Tetragonal Li2Cd2Ag from first principles

This crystal was modelled from Au4Ag (I4/m) by replacing Au by Li, then making a 1 + 1 superlattice of Li and Cd (001) planes.

VASP relaxed the cell in r2SCAN, with PBE PAW potentials (Li_sv, Ag, Cd), a 520 eV cutoff, Gaussian smearing of 0.1 eV. A copy was also relaxed with PBEsol (Quantum ESPRESSO) and the machine-learned potential PET-MAD-S 1.6.

Computing times, on virtual CPUs of a shared Intel Xeon server
Method | k-points | One run
r2SCAN (VASP) | 7×5×5 | not given
r2SCAN (GPAW) | 7×5×5 | 1.7 min on 6 CPUs
PBEsol (Quantum ESPRESSO) | 7×5×5 | not given
rSCAN (GPAW) | 7×5×5 | 4.5 min on 2 CPUs
MS-PBEl (VASP) | 7×5×5 | not given
HSE06 (VASP) | 8×6×6 | not given
PET-MAD-S 1.6 | n/a | under 1 s on 1 CPU
One run is the wall time to compute the 10-atom cell from scratch, at fixed geometry with those k-points, plus any analysis of its bands, orbitals and charges, which differs between methods. HSE06 (VASP) takes its exact exchange from every second k-point along each axis.

The density of states is a broadened average over interpolated bands, and can be 20% or more from the value at the Fermi level itself.

Tetragonal, P4/m (No. 83), with a = 6.846 Å, c = 3.772 Å
Ag 1a (0, 0, 0), 1d (1/2, 1/2, 1/2)
Cd 4j (0.194, 0.395, 0)
Li 4k (0.294, 0.102, 1/2)

Property | Method and value
Formation energy (eV/atom) | r2SCAN gives −0.215, PBEsol gives −0.224, PET-MAD-S 1.6 gives −0.208
Volume per atom (Å³) | r2SCAN gives 17.68, PBEsol gives 16.99, PET-MAD-S 1.6 gives 17.69
Bulk modulus (GPa) | PET-MAD-S 1.6 gives 42
Density of states within 0.4 eV of E_F (states/eV per atom) | r2SCAN gives 0.30, PBEsol gives 0.31

It has no band gap in r2SCAN. It has none in HSE06 either.

At 0 K, PET-MAD-S 1.6 finds no imaginary vibration in a supercell of 80 atoms.